Ca3Nb3Ir6Al2Zn (F222)

This crystal was modelled from CaNbIr2Al (I-4m2) by replacing 33.3% of the Al by Zn in an ordered pattern.

We optimised the atoms and lattice with plane-wave r2SCAN in our DFT code, keeping the symmetry. We then ran the hybrid HSE06 (our DFT code) on the result. For comparison we relaxed it with PBEsol (VASP) and PBEsol+SOC (our DFT code).

Computing times, on virtual CPUs of a shared AMD EPYC server
Method | k-points | One run
r2SCAN (our DFT code) | 6×6×6 | 4.1 min on 1 CPU
r2SCAN (VASP) | 6×6×6 | not given
PBEsol (VASP) | 6×6×6 | not given
PBEsol+SOC (our DFT code) | 6×6×6 | 2.3 min on 4 CPUs
r2SCAN-L (VASP) | 6×6×6 | not given
r2SCAN+SOC (our DFT code) | 6×6×6 | 3.5 min on 4 CPUs
HSE06 (our DFT code) | 6×6×6 | 98 s on 16 CPUs
One run is the wall time to compute the 15-atom cell from scratch, at fixed geometry with those k-points, plus any analysis of its bands, orbitals and charges, which differs between methods.

HSE06 tends to make a metal's bands too wide and its moments too large, so a GGA is often nearer to measurement. The density of states is a broadened average over interpolated bands, and can be 20% or more from the value at the Fermi level itself.

Property | Method and value
Formation energy (eV/atom) | r2SCAN gives −0.640, PBEsol gives −0.512, PBEsol+SOC gives −0.493
Volume per atom (Å³) | r2SCAN gives 19.20, PBEsol gives 18.88, PBEsol+SOC gives 18.85
Density of states within 0.4 eV of E_F (states/eV per atom) | r2SCAN gives 0.63, HSE06 gives 0.52, PBEsol gives 0.67, PBEsol+SOC gives 0.65

It has no band gap in r2SCAN. It has none in HSE06 either.

At 0 K, the machine-learned potential MACE-MPA-0 finds no imaginary vibration in a supercell of 60 atoms. Its r2SCAN energy of mixing from CaNbIr2Al and CaNbIr2Zn in the I-4m2 structure is −6 meV/atom.

{"space_group": "F222 (No. 22)", "abc_angstrom": [5.88, 11.119, 17.623], "angles": [90, 90, 90], "sites": [["Zn", "4c", 0.25, 0.25, 0.25], ["Al", "8h", 0.25, 0.25, 0.5826], ["Ca", "8g", 0, 0, 0.3326], ["Ca", "4a", 0, 0, 0], ["Nb", "4d", 0.25, 0.25, 0.75], ["Nb", "8h", 0.25, 0.25, 0.0843], ["Ir", "16k", 0.0061, 0.1142, 0.8353], ["Ir", "8f", 0, 0.3842, 0]]}